InVC2 (P3m1)

The starting structure is that of SiC (P6_3mc), with Si replaced by equal parts of In and V in one ordered arrangement.

How was it computed?
Structure relaxed by PBE in the program VASP. Also run on that structure: LAK (VASP). Relaxed separately: the machine-learned potential SevenNet-l3i5.

Computing times, on virtual CPUs of a shared server
Method | k-points | One run
PBE (VASP) | 13×13×4 | 2.3 min on 2 CPUs
LAK (VASP) | 13×13×4 | 8.4 min on 2 CPUs
SevenNet-l3i5 | n/a | under 1 s on 1 CPU
One run is the wall time to compute the 8-atom cell from scratch, at fixed geometry with those k-points, plus any analysis of its bands, orbitals and charges, which differs between methods.

The density of states is a broadened average over interpolated bands, and can be 20% or more from the value at the Fermi level itself. The formation energy's elemental references include diamond-cubic C.

Where are the atoms?
data_InVC2
_symmetry_space_group_name_H-M 'P3m1'
_symmetry_Int_Tables_number 156
_cell_length_a 3.51
_cell_length_b 3.51
_cell_length_c 10.53
_cell_angle_alpha 90
_cell_angle_beta 90
_cell_angle_gamma 120
loop_
_atom_site_label
_atom_site_fract_x
_atom_site_fract_y
_atom_site_fract_z
C1 0 0 0.7455
C2 0.6667 0.3333 0.244
C3 0.3333 0.6667 0.441
C4 0.3333 0.6667 0.0483
V1 0.6667 0.3333 0.4215
V2 0.3333 0.6667 0.2223
In1 0 0 0.9562
In2 0.3333 0.6667 0.6731

What is known of its stability?
At 0 K, SevenNet-l3i5 finds no imaginary vibration in a supercell of 32 atoms. In PBE it is unstable against its elements.

What does the calculation predict?
Property | Method and value
Formation energy (eV/atom) | PBE gives 0.641, SevenNet-l3i5 gives 0.613
Bulk modulus (GPa) | SevenNet-l3i5 gives 111
Density of states within 0.4 eV of E_F (states/eV per atom) | PBE gives 0.39, LAK gives 0.33